Trigonal Sr3FeNiO6 from first principles

The starting structure is that of Sr3InNiO6 (R-3c), with In replaced by Fe.

VASP relaxed the atoms and the lattice in PBE+U, with PBE PAW potentials (O, Fe_pv, Ni_pv, Sr_sv), a 520 eV cutoff, Gaussian smearing of 0.05 eV, U = 5.3 eV on Fe d, U = 6.2 eV on Ni d and 4×4×4 k-points along the computed cell's own vectors. r2SCAN was run once at that geometry, with no U, from the same starting spins. The spins are collinear and spin–orbit coupling is left out, so no moment has an orbital part. An atom's moment is the part within a sphere round it, so the atoms' moments needn't add up to the cell's. In a test, such moments on V to Ni lay typically 0.2 to 0.4 μB from measured ordered moments. In a test, a search of spin orders like the one below ended with antiparallel spins for three in four known antiferromagnets, and with parallel ones for seven in eight ferromagnets.

Computing times, on virtual CPUs of a shared Intel Xeon server
Method | k-points | Work | Runs | Total CPU time
PBE+U (VASP) | 4×4×4 | 1 cell of 22 atoms, relaxed | 14 | 8.9 h
r2SCAN (VASP) | 4×4×4 | 1 cell of 22 atoms, fixed geometry | 1 | 47 min
A total includes any relaxation, mostly from another method's geometry, and further runs for band edges, spin states, other properties or references, whose cells and meshes can differ.

A machine-learned potential finds that the relaxed structure, once disturbed, distorts and gains about 8 meV per atom or more. In a metal, r2SCAN tends to overstate moments. The PBE+U formation energy is against the pure elements, each relaxed by the same method but with no U on Fe or Ni. It includes the fitted corrections of Wang et al. (2021) that the Materials Project uses: −0.687 eV for each O, −2.256 eV for each Fe and −2.541 eV for each Ni. In a test on known compounds, such values lay typically 0.05 eV per atom from measured enthalpies, and over 0.18 in one case of ten. It doesn't show whether the crystal is stable against other compounds.

The crystal is trigonal, R-3c (No. 167, hexagonal axes), with a = 9.698 Å, c = 10.820 Å. These and the sites are of the conventional cell, and the computed one has 22 atoms.

Element | Site | Position | Spin moment in PBE+U (μB) | Spin moment in r2SCAN (μB)
O | 36f | 0.1703, 0.1480, 0.1196 | 0.16 | 0.13
Fe | 6a | 0, 0, 1/4 | 4.23 | 4.05
Ni | 6b | 0, 0, 0 | −1.44 | −1.00
Sr | 18e | 0, 0.6277, 1/4 | 0.00 | 0.00

Property | Method and value
Net spin moment of the 22-atom cell | PBE+U gives 8.00 μB, r2SCAN gives 8.00 μB
Formation energy | PBE+U gives −2.350 eV/atom
Volume | PBE+U gives 13.35 Å³ per atom

In PBE+U the state given has antiparallel spins that don't cancel, and no gap or one of under 0.1 eV. Its spins started with sizes of 5 μB on Fe and 3 μB on Ni. The crystal was first relaxed from a start with parallel spins, and two other patterns of signs were then tried at that geometry. The lower lay 21 meV per atom of Fe or Ni below the first state, so it was relaxed in its turn and is the one given. The first had parallel spins, with a net moment of 12.00 μB for this cell. An order that wasn't tried may lie lower. The relaxation kept the symmetry of the atoms and their starting spins. Any distortions of under 0.02 Å were then averaged out.